Relaxed structures: Ta4W3Mo4

One point defect at a time was put into Ta4W3Mo4: Ta-on-Mo antisite (next to 3 Mo, 2 Ta and 3 W); W vacancy (next to 4 Mo, 2 Ta and 2 W); W vacancy (next to 3 Mo, 3 Ta and 2 W). The perfect cell has 44 atoms. Its lattice was held, and the atoms relaxed.

Ta4W3Mo4 (C2/m), relaxed in r2SCAN+D3(BJ)-ATM:
{"group": "C2/m", "cell": {"a": 28.647, "b": 4.501, "c": 2.791, "beta": 93.45}, "sites": [["Mo", "4i", 0.045, 0.5, 0.358], ["Mo", "4i", 0.1806, 0, 0.4466], ["Ta", "4i", 0.0899, 0, 0.7174], ["Ta", "4i", 0.2267, 0.5, 0.8009], ["W", "2a", 0, 0, 0], ["W", "4i", 0.1353, 0.5, 0.1025]]}

A neutral Ta-on-Mo antisite (next to 3 Mo, 2 Ta and 3 W) in Ta4W3Mo4 (C2/m), 44-atom cell, relaxed in r2SCAN:
44
Lattice="-0.3475 -4.5102 5.5857 -0.3475 4.5102 5.5857 -14.1791 2.2551 -2.8229" pbc="T T T"
Ta -11.715 2.251 -0.812
W -10.482 0 0.264
Ta -6.543 2.255 0.546
Ta -2.632 -0.006 0.777
Mo -13.114 0 0.973
Mo -13.102 4.51 0.967
Mo -9.245 2.255 1.229
Mo -5.289 0.004 1.535
Ta -11.889 2.252 1.98
Ta -7.986 -0.002 2.221
W -4.039 2.255 2.502
W -14.513 -2.233 2.768
W -0.173 0.004 2.797
W -14.513 2.234 2.768
W -10.655 0 3.058
W -10.655 4.51 3.057
Ta -6.72 -2.255 3.336
Ta -6.721 2.256 3.334
Ta -2.82 -0.026 3.567
Mo -13.294 0 3.763
Mo -13.293 4.51 3.767
Mo -9.419 -2.255 4.023
Mo -9.42 2.254 4.022
Mo -5.461 -0.003 4.326
Mo -5.462 4.514 4.326
Mo -1.577 -2.255 4.581
Ta -1.568 2.255 4.585
Ta -12.062 2.259 4.773
Ta -8.159 -0.001 5.013
Ta -8.16 4.511 5.014
W -4.225 -2.255 5.296
W -4.241 2.255 5.295
W -10.833 -0.001 5.85
Ta -6.891 2.255 6.127
Ta -2.979 0.006 6.363
Mo -9.592 2.254 6.815
Mo -5.637 -0.003 7.121
Mo -1.753 -2.255 7.364
Mo -1.742 2.256 7.386
Ta -12.235 2.259 7.565
Ta -8.337 0.001 7.806
W -4.397 2.255 8.086
W -0.521 -0.004 8.382
Ta -3.168 0.026 9.152

A neutral Ta-on-Mo antisite (next to 3 Mo, 2 Ta and 3 W) in Ta4W3Mo4 (C2/m), 44-atom cell, relaxed in PBEsol:
44
Lattice="-0.3499 -4.4885 5.5332 -0.3499 4.4885 5.5332 -14.1242 2.2442 -2.7868" pbc="T T T"
Ta -11.67 2.241 -0.794
W -14.297 2.247 -0.017
W -10.442 0 0.264
Ta -6.518 2.244 0.537
Ta -2.624 -0.005 0.77
Mo -13.068 0 0.974
Mo -13.057 4.489 0.969
Mo -9.211 2.245 1.227
Mo -5.27 0.003 1.52
Ta -11.845 2.241 1.972
Ta -7.959 -0.001 2.213
W -4.029 2.244 2.485
W -14.461 -2.224 2.751
W -14.461 2.224 2.751
W -10.617 0 3.032
W -10.616 4.488 3.032
Ta -6.696 -2.245 3.301
Ta -6.697 2.244 3.3
Ta -2.811 -0.024 3.533
Mo -13.249 0 3.739
Mo -13.246 4.489 3.743
Mo -9.387 -2.244 3.995
Mo -9.387 2.244 3.995
Mo -5.444 -0.004 4.285
Mo -5.444 4.492 4.285
Mo -1.573 -2.245 4.536
Ta -1.563 2.244 4.54
Ta -12.02 2.248 4.739
Ta -8.133 0 4.979
Ta -8.134 4.489 4.98
W -4.214 -2.244 5.252
W -4.228 2.244 5.251
W -14.647 2.241 5.516
W -10.796 0 5.797
Ta -6.868 2.244 6.066
Ta -2.973 0.004 6.303
Mo -9.561 2.244 6.761
Mo -5.62 -0.003 7.053
Mo -1.749 -2.245 7.293
Mo -1.739 2.244 7.315
Ta -12.194 2.248 7.505
Ta -8.312 0.002 7.745
W -4.386 2.244 8.016
Ta -3.161 0.023 9.066

A neutral Ta-on-Mo antisite (next to 3 Mo, 2 Ta and 3 W) in Ta4W3Mo4 (C2/m), 44-atom cell, relaxed in r2SCAN+D3(BJ)-ATM:
44
Lattice="-0.3472 -4.501 5.5721 -0.3472 4.501 5.5721 -14.1497 2.2505 -2.8151" pbc="T T T"
Ta -11.691 2.247 -0.81
W -10.46 0 0.263
Ta -6.53 2.25 0.544
Ta -2.627 -0.006 0.776
Mo -13.087 0 0.971
Mo -13.076 4.501 0.966
Mo -9.225 2.25 1.227
Mo -5.279 0.004 1.531
Ta -11.864 2.247 1.976
Ta -7.97 -0.002 2.216
W -4.032 2.251 2.497
W -14.483 -2.229 2.762
W -0.173 0.004 2.79
W -14.483 2.229 2.762
W -10.633 0 3.05
W -10.632 4.5 3.05
Ta -6.706 -2.25 3.328
Ta -6.708 2.251 3.326
Ta -2.815 -0.025 3.559
Mo -13.267 0 3.755
Mo -13.266 4.501 3.759
Mo -9.399 -2.25 4.014
Mo -9.4 2.25 4.013
Mo -5.451 -0.003 4.316
Mo -5.451 4.505 4.315
Mo -1.574 -2.25 4.57
Ta -1.565 2.251 4.573
Ta -12.037 2.254 4.762
Ta -8.142 -0.001 5.002
Ta -8.143 4.501 5.003
W -4.217 -2.25 5.284
W -4.233 2.251 5.283
W -10.811 0 5.835
Ta -6.877 2.251 6.111
Ta -2.974 0.006 6.348
Mo -9.573 2.25 6.799
Mo -5.626 -0.003 7.104
Mo -1.75 -2.251 7.346
Mo -1.739 2.251 7.368
Ta -12.21 2.254 7.548
Ta -8.32 0.002 7.788
W -4.389 2.25 8.067
W -0.52 -0.004 8.362
Ta -3.162 0.025 9.131

A neutral W vacancy (next to 4 Mo, 2 Ta and 2 W) in Ta4W3Mo4 (C2/m), 44-atom cell, relaxed in r2SCAN:
{"group": "P-1", "cell": {"a": 7.188, "b": 7.188, "c": 14.632, "alpha": 89.64, "beta": 78.48, "gamma": 77.73}, "sites": [["Mo", "2i", 0.0465, 0.5876, 0.0885], ["Mo", "2i", 0.0688, 0.8892, 0.6403], ["Mo", "2i", 0.182, 0.3617, 0.3603], ["Mo", "2i", 0.2042, 0.6626, 0.9113], ["Mo", "2i", 0.2932, 0.8399, 0.0888], ["Mo", "2i", 0.3178, 0.1378, 0.6397], ["Mo", "2i", 0.4314, 0.6116, 0.3605], ["Mo", "2i", 0.4563, 0.9092, 0.9115], ["Ta", "2i", 0.0266, 0.2997, 0.5472], ["Ta", "2i", 0.092, 0.1809, 0.1785], ["Ta", "2i", 0.1545, 0.0688, 0.8284], ["Ta", "2i", 0.2235, 0.9499, 0.4526], ["Ta", "2i", 0.2763, 0.55, 0.5471], ["Ta", "2i", 0.3409, 0.43, 0.1789], ["Ta", "2i", 0.4084, 0.3191, 0.8213], ["Ta", "2i", 0.4744, 0.1996, 0.4527], ["W", "1e", 0.5, 0.5, 0], ["W", "2i", 0.1098, 0.4725, 0.7303], ["W", "2i", 0.1395, 0.7772, 0.2689], ["W", "2i", 0.2494, 0.2493, 0.9997], ["W", "2i", 0.3568, 0.7261, 0.7311], ["W", "2i", 0.393, 0.0249, 0.2696]]}

A neutral W vacancy (next to 4 Mo, 2 Ta and 2 W) in Ta4W3Mo4 (C2/m), 44-atom cell, relaxed in PBEsol:
{"group": "P-1", "cell": {"a": 7.133, "b": 7.133, "c": 14.57, "alpha": 89.78, "beta": 78.6, "gamma": 77.99}, "sites": [["Mo", "2i", 0.047, 0.5878, 0.0884], ["Mo", "2i", 0.0683, 0.8887, 0.6404], ["Mo", "2i", 0.1824, 0.3622, 0.3603], ["Mo", "2i", 0.2038, 0.6624, 0.9113], ["Mo", "2i", 0.2935, 0.8405, 0.0887], ["Mo", "2i", 0.3172, 0.1373, 0.6398], ["Mo", "2i", 0.432, 0.6122, 0.3604], ["Mo", "2i", 0.456, 0.9088, 0.9117], ["Ta", "2i", 0.0258, 0.2989, 0.5472], ["Ta", "2i", 0.0922, 0.1812, 0.1784], ["Ta", "2i", 0.1542, 0.0685, 0.8284], ["Ta", "2i", 0.2244, 0.9507, 0.4525], ["Ta", "2i", 0.2755, 0.5492, 0.547], ["Ta", "2i", 0.3414, 0.4305, 0.1791], ["Ta", "2i", 0.408, 0.3189, 0.8214], ["Ta", "2i", 0.4751, 0.2004, 0.4527], ["W", "1e", 0.5, 0.5, 0], ["W", "2i", 0.1098, 0.4727, 0.7302], ["W", "2i", 0.1393, 0.777, 0.269], ["W", "2i", 0.249, 0.2491, 0.9998], ["W", "2i", 0.357, 0.7264, 0.731], ["W", "2i", 0.3926, 0.0248, 0.2696]]}

A neutral W vacancy (next to 4 Mo, 2 Ta and 2 W) in Ta4W3Mo4 (C2/m), 44-atom cell, relaxed in r2SCAN+D3(BJ)-ATM:
{"group": "P-1", "cell": {"a": 7.171, "b": 7.171, "c": 14.602, "alpha": 89.65, "beta": 78.48, "gamma": 77.75}, "sites": [["Mo", "2i", 0.0466, 0.5877, 0.0885], ["Mo", "2i", 0.0687, 0.8891, 0.6403], ["Mo", "2i", 0.182, 0.3617, 0.3603], ["Mo", "2i", 0.204, 0.6628, 0.9113], ["Mo", "2i", 0.2931, 0.8401, 0.0887], ["Mo", "2i", 0.3178, 0.1377, 0.6397], ["Mo", "2i", 0.4315, 0.6117, 0.3605], ["Mo", "2i", 0.4561, 0.9092, 0.9116], ["Ta", "2i", 0.0266, 0.2996, 0.5472], ["Ta", "2i", 0.092, 0.1809, 0.1784], ["Ta", "2i", 0.1544, 0.0687, 0.8285], ["Ta", "2i", 0.2236, 0.9499, 0.4526], ["Ta", "2i", 0.2762, 0.5499, 0.547], ["Ta", "2i", 0.3409, 0.4301, 0.1789], ["Ta", "2i", 0.4084, 0.3191, 0.8213], ["Ta", "2i", 0.4744, 0.1997, 0.4527], ["W", "1e", 0.5, 0.5, 0], ["W", "2i", 0.1098, 0.4725, 0.7302], ["W", "2i", 0.1395, 0.7772, 0.2689], ["W", "2i", 0.2492, 0.2491, 0.9997], ["W", "2i", 0.3568, 0.7261, 0.7311], ["W", "2i", 0.3929, 0.0249, 0.2696]]}

A neutral W vacancy (next to 3 Mo, 3 Ta and 2 W) in Ta4W3Mo4 (C2/m), 44-atom cell, relaxed in r2SCAN:
43
Lattice="-0.3475 -4.5102 5.5857 -0.3475 4.5102 5.5857 -14.1791 2.2551 -2.8229" pbc="T T T"
Ta -11.726 2.254 -0.813
W -10.476 -0.002 0.266
Ta -6.538 2.256 0.543
Ta -2.687 -0.083 0.765
Mo -13.133 -0.001 0.981
Mo -13.135 4.51 0.975
Mo -9.241 2.256 1.226
Mo -5.277 0.016 1.556
Ta -11.903 2.255 1.979
Ta -7.972 -0.017 2.215
W -4.023 2.256 2.5
W -0.19 0.003 2.789
W -10.656 0 3.059
W -10.651 4.51 3.058
Ta -6.703 -2.256 3.321
Ta -6.684 2.256 3.32
Ta -2.815 0.005 3.562
Mo -13.311 0.001 3.764
Mo -13.3 4.509 3.769
Mo -9.415 -2.256 4.02
Mo -9.406 2.256 4.022
Mo -5.456 -0.007 4.335
Mo -5.456 4.516 4.334
Mo -1.597 -2.256 4.61
Mo -1.589 2.255 4.582
Ta -12.075 2.257 4.77
Ta -8.138 0.017 5.011
Ta -8.137 4.494 5.014
W -4.213 -2.256 5.302
W -0.373 0.015 5.589
W -0.373 4.494 5.59
W -10.824 0.003 5.847
Ta -6.751 2.255 6.105
Ta -3.034 0.084 6.349
Mo -9.588 2.255 6.802
Mo -5.624 -0.016 7.139
Mo -1.765 -2.255 7.378
Mo -1.75 2.255 7.404
Ta -12.253 2.255 7.566
Ta -8.323 0.017 7.801
W -4.395 2.254 8.091
W -0.54 -0.004 8.374
Ta -3.161 -0.005 9.147

A neutral W vacancy (next to 3 Mo, 3 Ta and 2 W) in Ta4W3Mo4 (C2/m), 44-atom cell, relaxed in PBEsol:
43
Lattice="-0.3499 -4.4885 5.5332 -0.3499 4.4885 5.5332 -14.1242 2.2442 -2.7868" pbc="T T T"
Ta -11.681 2.244 -0.793
W -10.436 -0.002 0.266
Ta -6.511 2.246 0.53
Ta -2.677 -0.081 0.756
Mo -13.086 0 0.984
Mo -13.089 4.488 0.978
Mo -9.206 2.245 1.225
Mo -5.259 0.018 1.539
Ta -11.859 2.244 1.973
Ta -7.945 -0.014 2.207
W -4.012 2.244 2.485
W -0.191 0.001 2.764
W -10.617 0 3.034
W -10.613 4.488 3.033
Ta -6.676 -2.244 3.286
Ta -6.66 2.246 3.287
Ta -2.808 0.006 3.529
Mo -13.266 0 3.741
Mo -13.254 4.488 3.745
Mo -9.382 -2.244 3.991
Mo -9.372 2.245 3.996
Mo -5.438 -0.005 4.291
Mo -5.438 4.493 4.29
Mo -1.583 2.244 4.535
Mo -1.592 -2.246 4.565
Ta -12.033 2.245 4.737
Ta -8.113 0.018 4.977
Ta -8.112 4.471 4.979
W -4.2 -2.246 5.257
W -0.375 0.015 5.537
W -0.375 4.472 5.538
W -10.787 0.002 5.796
Ta -6.733 2.244 6.046
Ta -3.027 0.082 6.288
Mo -9.557 2.244 6.749
Mo -5.608 -0.017 7.071
Mo -1.763 -2.244 7.305
Mo -1.748 2.244 7.332
Ta -12.211 2.245 7.506
Ta -8.297 0.015 7.741
W -4.384 2.244 8.021
W -0.543 -0.002 8.296
Ta -3.157 -0.006 9.061

A neutral W vacancy (next to 3 Mo, 3 Ta and 2 W) in Ta4W3Mo4 (C2/m), 44-atom cell, relaxed in r2SCAN+D3(BJ)-ATM:
43
Lattice="-0.3472 -4.501 5.5721 -0.3472 4.501 5.5721 -14.1497 2.2505 -2.8151" pbc="T T T"
Ta -11.702 2.25 -0.81
W -10.454 -0.003 0.265
Ta -6.524 2.252 0.54
Ta -2.683 -0.084 0.763
Mo -13.107 -0.001 0.98
Mo -13.108 4.501 0.974
Mo -9.221 2.252 1.224
Mo -5.267 0.016 1.551
Ta -11.878 2.251 1.975
Ta -7.955 -0.017 2.21
W -4.015 2.251 2.496
W -0.19 0.003 2.782
W -10.634 0 3.051
W -10.629 4.501 3.05
Ta -6.689 -2.252 3.313
Ta -6.67 2.252 3.312
Ta -2.81 0.005 3.554
Mo -13.284 0 3.756
Mo -13.273 4.5 3.761
Mo -9.396 -2.251 4.011
Mo -9.386 2.251 4.013
Mo -5.444 -0.005 4.325
Mo -5.444 4.505 4.324
Mo -1.594 -2.251 4.598
Mo -1.588 2.25 4.571
Ta -12.05 2.252 4.76
Ta -8.121 0.017 5
Ta -8.12 4.484 5.003
W -4.204 -2.252 5.289
W -0.373 0.015 5.575
W -0.373 4.485 5.576
W -10.802 0.003 5.833
Ta -6.737 2.251 6.09
Ta -3.029 0.084 6.333
Mo -9.568 2.25 6.787
Mo -5.613 -0.015 7.121
Mo -1.762 -2.251 7.359
Mo -1.748 2.25 7.385
Ta -12.228 2.251 7.548
Ta -8.306 0.017 7.783
W -4.387 2.25 8.071
W -0.539 -0.004 8.354
Ta -3.156 -0.005 9.126
